Crystal record: Ni3Cu3InSn (Pmm2)

Ni3Cu3InSn was built from Ni3Ag3InSn (Pmm2; itself made from Ag3Sn by substitution) by replacing Ag by Cu.

How was it computed?
We optimised the atoms and lattice with plane-wave PBEsol in VASP, keeping the symmetry. We then ran rSCAN (VASP) on the result. For comparison we relaxed it with the machine-learned potential SevenNet-l3i5.

Computing times, on virtual CPUs of a shared Intel Xeon server
Method | k-points | One run
PBEsol (VASP) | 12×5×6 | 3.1 min on 6 CPUs
rSCAN (VASP) | 12×5×6 | 15 min on 4 CPUs
SevenNet-l3i5 | n/a | under 1 s on 1 CPU
One run is the wall time to compute the 8-atom cell from scratch, at fixed geometry with those k-points, plus any analysis of its bands, orbitals and charges, which differs between methods.

A machine-learned potential finds that this structure, once disturbed, distorts and gains at least 246 meV per atom. The density of states is a broadened average over interpolated bands, and can be 20% or more from the value at the Fermi level itself. The spins were started parallel, and another order may lie lower.

Where are the atoms?
The crystal is orthorhombic (Pmm2). Its primitive cell in POSCAR format:
Ni3Cu3InSn
1.0
2.9477 0 0
0 7.441 0
0 0 5.2948
Ni Cu In Sn
3 3 1 1
Direct
0.5 0.5 0.4123
0 0.2543 0.3679
0 0.7457 0.3679
0 0.5 0.0503
0.5 0.3155 0.7818
0.5 0.6845 0.7818
0.5 0 0.5401
0 0 0.0311

What does the calculation predict?
Property | Method and value
Formation energy (eV/atom) | PBEsol gives 0.272, SevenNet-l3i5 gives 0.228
Spin moment per atom (μB) | PBEsol gives 0.03, rSCAN gives 0.09
Volume per atom (Å³) | PBEsol gives 14.52, SevenNet-l3i5 gives 15.05
Density of states at E_F (states/eV per atom) | PBEsol gives 0.75, rSCAN gives 0.62

It has no band gap in PBEsol, and the states at the Fermi level are mainly Ni d.

What is known of its stability?
At 0 K, SevenNet-l3i5 finds it unstable, with imaginary vibration at the zone centre (down to 61i cm⁻¹). In PBEsol it is unstable against its elements.